Computed properties of Pt2Ni2Pd (Cm)

Pt2Ni2Pd was built from Pt2Ni3 (C2/m; itself made from Ni by substitution) by replacing 33.3% of the Ni by Pd in an ordered pattern.

How was it computed?
We optimised the atoms and lattice with plane-wave PBEsol in VASP, keeping the symmetry. We then ran rSCAN (VASP) on the result. For comparison we relaxed it with the machine-learned potential PET-OMat-S.

Computing times, on virtual CPUs of a shared Intel Xeon server
Method | k-points | One run
PBEsol (VASP) | 13×13×10 | 3.7 min on 8 CPUs
rSCAN (VASP) | 13×13×10 | 9.5 min on 16 CPUs
PET-OMat-S | n/a | under 1 s on 1 CPU
One run is the wall time to compute the 5-atom cell from scratch, at fixed geometry with those k-points, plus any analysis of its bands, orbitals and charges, which differs between methods.

The density of states is a broadened average over interpolated bands, and can be 20% or more from the value at the Fermi level itself. Bulk Pt2Ni2Pd was computed with parallel spins. At its relaxed geometry under PBEsol, the lower of two antiparallel starts ends about 40 meV per magnetic atom higher, and no other order was tried.

Where are the atoms?
Monoclinic, Cm (No. 8), with a = 8.289 Å, b = 3.771 Å, c = 5.846 Å, β = 133.6°
Pd 2a (0.199, 0, 0.089)
Ni 2a (0.000, 0, 0.497), 2a (0.801, 0, 0.902)
Pt 2a (0.601, 0, 0.311), 2a (0.400, 0, 0.701)

What does the calculation predict?
Formation energy (eV/atom): PBEsol gives −0.031, PET-OMat-S gives −0.045
Spin moment per atom (μB): PBEsol gives 0.48, rSCAN gives 0.57
Volume per atom (Å³): PBEsol gives 13.22, PET-OMat-S gives 13.76
Bulk modulus (GPa): PET-OMat-S gives 203
Density of states within 0.4 eV of E_F (states/eV per atom): PBEsol gives 1.49, rSCAN gives 1.06

It has no band gap in PBEsol, and the states at the Fermi level are mainly Ni d and Pt d.

What is known of its stability?
At 0 K, PET-OMat-S finds no imaginary vibration in a supercell of 40 atoms. Its PBEsol energy of mixing from Pt2Ni3 and Pt2Pd3 in the C2/m structure is +22 meV/atom.